Orthorhombic TaNb6Au from first principles

The starting structure is a calculated one from the Alexandria database (agm005750389).

Method
r2SCAN: meta-GGA DFT (VASP), gave the structure
PBEsol: plane-wave DFT (VASP), relaxed for itself
PET-OMAD-S: machine-learned potential, relaxed for itself

Computing times, on virtual CPUs of a shared Intel Xeon server
Method | k-points | One run
r2SCAN (VASP) | 10×6×6 | not given
r2SCAN (GPAW) | 10×6×6 | 5.2 min on 8 CPUs
PBEsol (VASP) | 10×6×6 | not given
rMS-RPBEl (VASP) | 10×6×6 | not given
PET-OMAD-S | n/a | under 1 s on 1 CPU
One run is the wall time to compute the 8-atom cell from scratch, at fixed geometry with those k-points, plus any analysis of its bands, orbitals and charges, which differs between methods.

The density of states is a broadened average over interpolated bands, and can be 20% or more from the value at the Fermi level itself.

Properties
Method | Formation energy (eV/atom) | Volume per atom (Å³) | Bulk modulus (GPa) | Density of states at E_F (states/eV per atom)
r2SCAN | −0.084 | 17.86 | n/a | 0.77
PBEsol | −0.080 | 17.40 | n/a | 0.82
PET-OMAD-S | −0.060 | 17.42 | 164 | n/a

It has no band gap in r2SCAN, and the states at the Fermi level are mainly Nb d.

Stability
At 0 K, PET-OMAD-S finds no imaginary vibration in a supercell of 16 atoms.

Structure
Orthorhombic, Amm2 (No. 38), with a = 3.363 Å, b = 9.225 Å, c = 9.211 Å
Nb 2a (0, 0, 0.489), 2b (1/2, 0, 0.244), 4d (0, 0.243, 0.244), 4e (1/2, 0.249, 0.494)
Ta 2a (0, 0, 0.000)
Au 2b (1/2, 0, 0.746)